Trigonal HgSiPBi from first principles

HgSiPBi was derived from HgSiPAs (R3m; itself made from GaAs by substitution) by replacing As by Bi.

VASP relaxed the cell in PBE, with PBE PAW potentials (Si, P, Hg, Bi_d), a 450 eV cutoff, Gaussian smearing of 0.1 eV. A copy was also relaxed with the machine-learned potential PET-MAD-S 1.6.

Computing times, on virtual CPUs of a shared server
Method | k-points | One run
PBE (VASP) | 11×11×11 | 2.2 min on 1 CPU
r2SCAN (VASP) | 11×11×11 | 3.8 min on 2 CPUs
PET-MAD-S 1.6 | n/a | under 1 s on 1 CPU
One run is the wall time to compute the 4-atom cell from scratch, at fixed geometry with those k-points, plus any analysis of its bands, orbitals and charges, which differs between methods.

The density of states is a broadened average over interpolated bands, and can be 20% or more from the value at the Fermi level itself. The formation energy's elemental references include orthorhombic P.

The crystal is trigonal (R3m). Its primitive cell in POSCAR format:
HgSiPBi
1.0
-2.1642 -3.7485 0
2.1642 -3.7485 0
-2.1642 1.2495 7.1003
Si P Bi Hg
1 1 1 1
Direct
0.5192 0.9616 0.4424
0.6246 0.7508 0.1262
0.1291 0.7418 0.6127
0.9771 0.0458 0.0688

At 0 K, PET-MAD-S 1.6 finds no imaginary vibration in a supercell of 16 atoms. In PBE it is unstable against its elements.

Property | Method and value
Formation energy (eV/atom) | PBE gives 0.146, PET-MAD-S 1.6 gives 0.118
Volume per atom (Å³) | PBE gives 28.80, PET-MAD-S 1.6 gives 27.89
Bulk modulus (GPa) | PET-MAD-S 1.6 gives 47
Density of states at E_F (states/eV per atom) | PBE gives 0.11

It has no band gap in PBE.